Relaxed structures: BaSrRh4Ge4

Films of BaSrRh4Ge4 with (010) faces were cut to different thicknesses. Each has the bulk's composition, and bare surfaces. Indices refer to the conventional cell of the ordered crystal (C2/m). On the tetragonal axes of the simpler crystal in which Sr and Ba aren't told apart, (010) is of the type {100}. The in-plane lattice was held at the bulk's, and all atoms relaxed.

The (010) surface of BaSrRh4Ge4 (C2/m), 4.2 Å film, relaxed in PBEsol:
20
Lattice="8.366 0 0 -4.1771 11.0961 0 0 0 15.0892" pbc="T T F"
Ge 6.272 1.443 6.448
Ge 2.094 1.452 6.44
Ba 2.094 5.548 6.397
Ge 2.094 9.645 6.44
Ge -2.083 9.653 6.448
Rh -0.003 2.563 6.701
Rh 4.187 2.566 6.71
Sr -2.089 5.548 6.661
Rh 0.002 8.531 6.71
Rh 4.192 8.533 6.701
Sr 0 0 8.428
Rh 2.09 2.982 8.379
Rh 6.281 2.985 8.388
Rh -2.092 8.111 8.388
Rh 2.098 8.114 8.379
Ge 0.005 4.105 8.641
Ge 4.183 4.097 8.649
Ge 0.006 7 8.649
Ge 4.184 6.991 8.641
Ba 4.183 0 8.693

The (010) surface of BaSrRh4Ge4 (C2/m), 6.3 Å film, relaxed in PBEsol:
30
Lattice="8.366 0 0 -4.1771 11.0961 0 0 0 17.1783" pbc="T T F"
Ba 2.094 5.548 6.146
Ge 2.082 1.701 6.443
Ge 6.28 1.729 6.437
Sr -2.089 5.548 6.449
Ge -2.091 9.368 6.437
Ge 2.106 9.395 6.443
Rh 0 2.77 6.735
Rh 4.18 2.778 6.72
Rh 0.009 8.318 6.72
Rh 4.189 8.326 6.735
Sr 0 0 8.589
Ba 4.183 0 8.589
Rh 2.089 2.945 8.589
Rh 6.275 2.999 8.589
Ge 4.152 4.249 8.589
Ge 0.03 4.262 8.589
Ge 0.037 6.847 8.589
Ge 4.159 6.834 8.589
Rh -2.087 8.097 8.589
Rh 2.1 8.151 8.589
Rh 0 2.77 10.443
Rh 4.189 8.326 10.443
Rh 4.18 2.778 10.459
Rh 0.009 8.318 10.459
Ge 2.082 1.701 10.735
Ge 6.28 1.729 10.741
Sr -2.089 5.548 10.729
Ge -2.091 9.368 10.741
Ge 2.106 9.395 10.735
Ba 2.094 5.548 11.033

The (010) surface of BaSrRh4Ge4 (C2/m), 8.4 Å film, relaxed in PBEsol:
40
Lattice="8.366 0 0 -4.1771 11.0961 0 0 0 19.2675" pbc="T T F"
Ba 2.094 5.548 6.141
Ge 2.084 2.069 6.337
Ge 6.278 2.12 6.317
Ge -2.089 8.976 6.317
Ge 2.105 9.027 6.337
Sr -2.089 5.548 6.474
Rh 0.002 3.039 6.796
Rh 4.178 3.057 6.78
Rh 0.011 8.039 6.78
Rh 4.187 8.057 6.796
Ba 4.183 0 8.041
Sr 0 0 8.085
Rh 2.09 2.952 8.661
Rh 6.277 2.979 8.666
Rh -2.089 8.117 8.666
Rh 2.099 8.144 8.661
Ge 0.011 4.24 8.861
Ge 4.174 4.238 8.855
Ge 0.015 6.858 8.855
Ge 4.178 6.856 8.861
Ge 2.104 1.31 10.413
Ge 6.267 1.308 10.406
Ge -2.078 9.788 10.406
Ge 2.085 9.786 10.413
Rh 0 2.569 10.601
Rh 4.188 2.596 10.607
Rh 0.001 8.5 10.607
Rh 4.189 8.527 10.601
Sr -2.089 5.548 11.183
Ba 2.094 5.548 11.227
Rh 2.1 2.491 12.487
Rh 6.275 2.509 12.471
Rh -2.086 8.587 12.471
Rh 2.089 8.605 12.487
Sr 0 0 12.794
Ge 4.193 3.479 12.931
Ge -0.004 7.617 12.931
Ge 0 3.428 12.95
Ge 4.189 7.668 12.95
Ba 4.183 0 13.127
